Crystal record: CaCrMoO6 (Cm)

This crystal was built from CaCr2O6 (C2/m) by replacing 50% of the Cr by Mo in an ordered pattern.

How was it computed?
We optimised the atoms and lattice with plane-wave r2SCAN in VASP, keeping the symmetry. For comparison we relaxed it with PBEsol (Quantum ESPRESSO) and the machine-learned potential PET-OMat-S.

Computing times, on virtual CPUs of a shared Intel Xeon server
Method | k-points | One run
r2SCAN (VASP) | 9×9×5 | not given
r2SCAN (GPAW) | 9×9×5 | 17 min on 8 CPUs
PBEsol (Quantum ESPRESSO) | 9×9×5 | not given
LAK (VASP) | 9×9×5 | not given
mBEEF (VASP) | 9×9×5 | not given
r2SCAN+SOC (VASP) | 9×9×5 | not given
HSE06 (VASP) | 5×5×3 | not given
PET-OMat-S | n/a | under 1 s on 1 CPU
PBEsol+DMFT (w2dynamics) | 10×10×6 | not given
One run is the wall time to compute the 9-atom cell from scratch, at fixed geometry with those k-points, plus any analysis of its bands, orbitals and charges, which differs between methods. DMFT's k-points and times are for primitive cells, which can have fewer atoms, and one run covers its bands and all the iterations of its loop.

r2SCAN tends to overstate a metal's moments. r2SCAN often misses the gap of magnetic compounds like this one. The density of states is a broadened average over interpolated bands, and can be 20% or more from the value at the Fermi level itself. The spins were started parallel, and another order may lie lower.

Where are the atoms?
The crystal is monoclinic (Cm). Its primitive cell in extended XYZ format, in Å:
9
Lattice="5.1098 -1.9024 -0.1197 5.1098 1.9024 -0.1197 -1.6625 0 6.8034" pbc="T T T"
O -0.439 0 4.92
O 8.939 0 1.783
O 1.785 0 2.541
O 6.567 0 3.859
O 2.297 0 5.837
O 6.429 0 0.569
Ca 0.128 0 0.239
Mo 1.218 0 4.453
Cr 7.305 0 2.055

What is known of its stability?
At 0 K, PET-OMat-S finds no imaginary vibration in a supercell of 72 atoms.

What does the calculation predict?
Property | Method and value
Formation energy (eV/atom) | r2SCAN gives −2.357, PBEsol gives −2.223
Spin moment per atom (μB) | r2SCAN gives 0.22, PBEsol gives 0.22
Volume per atom (Å³) | r2SCAN gives 14.61, PBEsol gives 14.71, PET-OMat-S gives 15.63
Bulk modulus (GPa) | PET-OMat-S gives 37
Density of states within 0.4 eV of E_F (states/eV per atom) | r2SCAN gives 0.24, PBEsol gives 0.33

It has no band gap in r2SCAN, and the states at the Fermi level are mainly Cr d, Mo d and O p. Dynamical mean-field theory (PBEsol+DMFT in w2dynamics; U = 5.7 eV and J = 0.7 eV on Cr d; a static U of 8 eV on O p) describes the paramagnet at 600 K. Such results depend on U and J, and some true Mott insulators stay metals. The paramagnet is a bad metal with frozen moments, and no quasiparticles at the Fermi level. It has unscreened d moments of up to 1.9 μB.